Orthorhombic MgSc2SnN4 from first principles

The starting structure is that of GaAlN2 (P3m1), with Al replaced by Sc and Ga replaced by equal parts of Mg and Sn in one ordered arrangement.

How was it computed?
Structure relaxed by HSE06 in our DFT code. Relaxed separately: r2SCAN (our DFT code) and r2SCAN+SOC (our DFT code).

Computing times, on virtual CPUs of a shared AMD EPYC server
Method | k-points | One run
HSE06 (our DFT code) | 8×10×6 | 84 s on 6 CPUs
r2SCAN (our DFT code) | 8×10×6 | 98 s on 1 CPU
r2SCAN+SOC (our DFT code) | 8×10×6 | 1.8 min on 2 CPUs
TM (VASP) | 8×10×6 | not given
r2SCAN0 (our DFT code) | 4×5×3 | 1.7 min on 1 CPU
RPA@r2SCAN (VASP) | n/a | not given
One run is the wall time to compute the 8-atom cell from scratch, at fixed geometry with those k-points, plus any analysis of its bands, orbitals and charges, which differs between methods. Semilocal runs correct the energies, forces and stresses of r2SCAN0 (our DFT code) for a coarse k-mesh, and a single run's time leaves them out. The RPA's time for a cell covers about twenty starts of its program, on the primitive cell and several k-meshes, which count as one run.

Where are the atoms?
The crystal is orthorhombic (Pmm2). Its primitive cell in POSCAR format:
MgSc2SnN4
1.0
4.5083 0 -0.0002
0 3.6329 0
0.0003 0 6.4505
N Mg Sc Sn
4 1 2 1
Direct
0.0591 0 0.3285
0.5591 0 0.993
0.0591 0.5 0.8367
0.5591 0.5 0.5082
0.5591 0 0.3408
0.0591 0 0.0123
0.0591 0.5 0.4908
0.5591 0.5 0.823

Mg has 5 N at 2.11 to 2.26 Å; Sc has 5 N at 2.04 to 2.26 Å; Sn has 5 N at 2.03 to 2.26 Å.

What does the calculation predict?
Property | HSE06 | r2SCAN | r2SCAN+SOC
Band gap (eV) | 1.80 | 1.06 | 1.07
Formation energy (eV/atom) | −1.091 | −1.210 | −1.208
Volume per atom (Å³) | 13.21 | 13.29 | 13.29
Harmonic-mean electron mass (m_e) | n/a | 0.212 | 0.213
Harmonic-mean hole mass (m_e) | n/a | 0.35 | 0.35

In HSE06 the gap is direct. r2SCAN0 typically makes a semiconductor's gap 0.7 eV too wide. The hybrid r2SCAN0 in our DFT code disagrees on the band gap, giving 2.80 eV. Local-orbital WC in the program SIESTA disagrees on the band gap, giving 0.51 eV.

What is known of its stability?
At 0 K, PBEsol in our DFT code finds no imaginary vibration at the zone centre. The RPA's numerical error is about 5 meV per atom in a crystal with a clear gap and 15 in one without, or at times three times that, so it doesn't resolve smaller differences. In RPA@r2SCAN (VASP), at the HSE06 geometry, this crystal's formation energy from the elements is −1.137 eV/atom.